Relaxed structures: Ti2V2GeSi

In Ti2V2GeSi, every V atom was replaced by Zr, Mo or W. Each began in the structure of Ti2V2GeSi, and the atoms and the lattice relaxed within its symmetry.

Ti2V2GeSi (P4mm), relaxed in LDA (VASP):
{"group": "P4mm", "cell": {"a": 3.491, "c": 6.917}, "sites": [["Ge", "1a", 0, 0, 0.3758], ["Si", "1b", 0.5, 0.5, 0.9053], ["Ti", "1a", 0, 0, 0.9996], ["Ti", "1b", 0.5, 0.5, 0.275], ["V", "2c", 0, 0.5, 0.6456]]}

Ti2V2GeSi (P4mm), relaxed in HISS (our DFT code):
{"group": "P4mm", "cell": {"a": 3.511, "c": 6.955}, "sites": [["Ge", "1a", 0, 0, 0.3792], ["Si", "1b", 0.5, 0.5, 0.9021], ["Ti", "1a", 0, 0, 0.0023], ["Ti", "1b", 0.5, 0.5, 0.2726], ["V", "2c", 0, 0.5, 0.6453]]}

Ti2Zr2GeSi (P4mm), relaxed in PBEsol (our DFT code):
{"group": "P4mm", "cell": {"a": 3.798, "c": 7.345}, "sites": [["Ge", "1a", 0, 0, 0.3523], ["Si", "1b", 0.5, 0.5, 0.9288], ["Ti", "1a", 0, 0, 0.0001], ["Ti", "1b", 0.5, 0.5, 0.2769], ["Zr", "2c", 0, 0.5, 0.6444]]}

Ti2Zr2GeSi (P4mm), relaxed in HSE06 (our DFT code):
{"group": "P4mm", "cell": {"a": 3.839, "c": 7.336}, "sites": [["Ge", "1a", 0, 0, 0.3529], ["Si", "1b", 0.5, 0.5, 0.9282], ["Ti", "1a", 0, 0, 0.9989], ["Ti", "1b", 0.5, 0.5, 0.2772], ["Zr", "2c", 0, 0.5, 0.6449]]}

Ti2Zr2GeSi (P4mm), relaxed in HISS (our DFT code):
{"group": "P4mm", "cell": {"a": 3.847, "c": 7.279}, "sites": [["Ge", "1a", 0, 0, 0.3527], ["Si", "1b", 0.5, 0.5, 0.9283], ["Ti", "1a", 0, 0, 0.9978], ["Ti", "1b", 0.5, 0.5, 0.2781], ["Zr", "2c", 0, 0.5, 0.645]]}

Ti2Mo2GeSi (P4mm), relaxed in PBEsol (our DFT code):
{"group": "P4mm", "cell": {"a": 3.637, "c": 6.982}, "sites": [["Ge", "1a", 0, 0, 0.3603], ["Mo", "2c", 0, 0.5, 0.6453], ["Si", "1b", 0.5, 0.5, 0.9188], ["Ti", "1a", 0, 0, 0.9932], ["Ti", "1b", 0.5, 0.5, 0.284]]}

Ti2Mo2GeSi (P4mm), relaxed in HSE06 (our DFT code):
{"group": "P4mm", "cell": {"a": 3.643, "c": 7.003}, "sites": [["Ge", "1a", 0, 0, 0.3617], ["Mo", "2c", 0, 0.5, 0.6456], ["Si", "1b", 0.5, 0.5, 0.9181], ["Ti", "1a", 0, 0, 0.9955], ["Ti", "1b", 0.5, 0.5, 0.2804]]}

Ti2Mo2GeSi (P4mm), relaxed in HISS (our DFT code):
{"group": "P4mm", "cell": {"a": 3.634, "c": 6.962}, "sites": [["Ge", "1a", 0, 0, 0.3621], ["Mo", "2c", 0, 0.5, 0.6455], ["Si", "1b", 0.5, 0.5, 0.9181], ["Ti", "1a", 0, 0, 0.9964], ["Ti", "1b", 0.5, 0.5, 0.2792]]}

Ti2W2GeSi (P4mm), unstable to distortion according to a learned potential, relaxed in PBEsol (our DFT code):
{"group": "P4mm", "cell": {"a": 3.671, "c": 6.948}, "sites": [["Ge", "1a", 0, 0, 0.3591], ["Si", "1b", 0.5, 0.5, 0.9196], ["Ti", "1a", 0, 0, 0.9911], ["Ti", "1b", 0.5, 0.5, 0.2868], ["W", "2c", 0, 0.5, 0.6452]]}

Ti2W2GeSi (P4mm), unstable to distortion according to a learned potential, relaxed in LDA (VASP):
{"group": "P4mm", "cell": {"a": 3.642, "c": 6.923}, "sites": [["Ge", "1a", 0, 0, 0.3571], ["Si", "1b", 0.5, 0.5, 0.9213], ["Ti", "1a", 0, 0, 0.9909], ["Ti", "1b", 0.5, 0.5, 0.2868], ["W", "2c", 0, 0.5, 0.6453]]}

Ti2W2GeSi (P4mm), unstable to distortion according to a learned potential, relaxed in HSE06 (our DFT code):
{"group": "P4mm", "cell": {"a": 3.684, "c": 6.95}, "sites": [["Ge", "1a", 0, 0, 0.3607], ["Si", "1b", 0.5, 0.5, 0.919], ["Ti", "1a", 0, 0, 0.9929], ["Ti", "1b", 0.5, 0.5, 0.2833], ["W", "2c", 0, 0.5, 0.6455]]}

Ti2W2GeSi (P4mm), unstable to distortion according to a learned potential, relaxed in HISS (our DFT code):
{"group": "P4mm", "cell": {"a": 3.678, "c": 6.903}, "sites": [["Ge", "1a", 0, 0, 0.3613], ["Si", "1b", 0.5, 0.5, 0.9189], ["Ti", "1a", 0, 0, 0.9938], ["Ti", "1b", 0.5, 0.5, 0.2824], ["W", "2c", 0, 0.5, 0.6453]]}

Ti2Mo2GeSi (P4mm), held on the lattice of Ti2V2GeSi, relaxed in r2SCAN (our DFT code):
{"group": "P4mm", "cell": {"a": 3.548, "c": 6.987}, "sites": [["Ge", "1a", 0, 0, 0.3587], ["Mo", "2c", 0, 0.5, 0.6455], ["Si", "1b", 0.5, 0.5, 0.9207], ["Ti", "1a", 0, 0, 0.9961], ["Ti", "1b", 0.5, 0.5, 0.2805]]}

Ti2Mo2GeSi (P4mm), held on the lattice of Ti2V2GeSi, relaxed in PBEsol (our DFT code):
{"group": "P4mm", "cell": {"a": 3.52, "c": 6.95}, "sites": [["Ge", "1a", 0, 0, 0.3576], ["Mo", "2c", 0, 0.5, 0.6453], ["Si", "1b", 0.5, 0.5, 0.9219], ["Ti", "1a", 0, 0, 0.9954], ["Ti", "1b", 0.5, 0.5, 0.2815]]}

Ti2Mo2GeSi (P4mm), held on the lattice of Ti2V2GeSi, relaxed in HSE06 (our DFT code):
{"group": "P4mm", "cell": {"a": 3.527, "c": 6.978}, "sites": [["Ge", "1a", 0, 0, 0.3597], ["Mo", "2c", 0, 0.5, 0.6454], ["Si", "1b", 0.5, 0.5, 0.9201], ["Ti", "1a", 0, 0, 0.9975], ["Ti", "1b", 0.5, 0.5, 0.2788]]}

Ti2Mo2GeSi (P4mm), held on the lattice of Ti2V2GeSi, relaxed in HISS (our DFT code):
{"group": "P4mm", "cell": {"a": 3.511, "c": 6.956}, "sites": [["Ge", "1a", 0, 0, 0.3602], ["Mo", "2c", 0, 0.5, 0.6453], ["Si", "1b", 0.5, 0.5, 0.9198], ["Ti", "1a", 0, 0, 0.9984], ["Ti", "1b", 0.5, 0.5, 0.2779]]}
